Crystal record: In3GaTeSe3 (Pm)

The starting structure is that of InSe (R3m), with 1/4 of the Se replaced by Te and 1/4 of the In replaced by Ga in one ordered arrangement.

How was it computed?
We optimised the atoms and lattice with plane-wave r2SCAN+D3(BJ) in VASP, keeping the symmetry. We then ran the hybrid PBE0@PBE (GPAW) on the result. For comparison we relaxed it with PBE+D3(BJ) (VASP).

Computing times, on virtual CPUs of a shared server
Method | k-points | One run
r2SCAN+D3(BJ) (VASP) | 4×6×3 | not given
r2SCAN+D3(BJ) (GPAW) | 4×6×3 | 7.8 min on 8 CPUs
PBE+D3(BJ) (VASP) | 4×6×3 | not given
r2SCAN+D3(BJ) (GPAW, second run) | 4×6×3 | 8.7 min on 8 CPUs
PBE0@PBE (GPAW) | 2×3×2 | 73 s on 2 CPUs
One run is the wall time to compute the 8-atom cell from scratch, at fixed geometry with those k-points, plus any analysis of its bands, orbitals and charges, which differs between methods.

Spin-orbit coupling is left out of the properties listed below, though the crystal holds Te.

Where are the atoms?
The crystal is monoclinic (Pm). Its primitive cell in POSCAR format:
In3GaTeSe3
1.0
6.9683 0 -0.0052
0 4.0306 0
-2.3736 0 8.4755
Ga Se In Te
1 3 3 1
Direct
0.109 0 0.3347
0.8472 0 0.4781
0.116 0.5 0.8727
0.3074 0.5 0.4616
0.0068 0 0.0244
0.6185 0.5 0.3348
0.4987 0.5 0.0086
0.6117 0 0.8315

What is known of its stability?
At 0 K, PBE+D3(BJ) finds no imaginary vibration at the zone centre.

What does the calculation predict?
Property | Method and value
Band gap (eV) | r2SCAN+D3(BJ) gives 0.66, PBE0@PBE gives 1.52, PBE+D3(BJ) gives 0.14
Formation energy (eV/atom) | r2SCAN+D3(BJ) gives −0.579, PBE+D3(BJ) gives −0.416
Volume per atom (Å³) | r2SCAN+D3(BJ) gives 29.75, PBE+D3(BJ) gives 29.40
Bulk modulus (GPa) | PBE+D3(BJ) gives 27
Harmonic-mean electron mass (m_e) | r2SCAN+D3(BJ) gives 0.117
Harmonic-mean hole mass (m_e) | r2SCAN+D3(BJ) gives 0.22

In r2SCAN+D3(BJ) the gap is direct.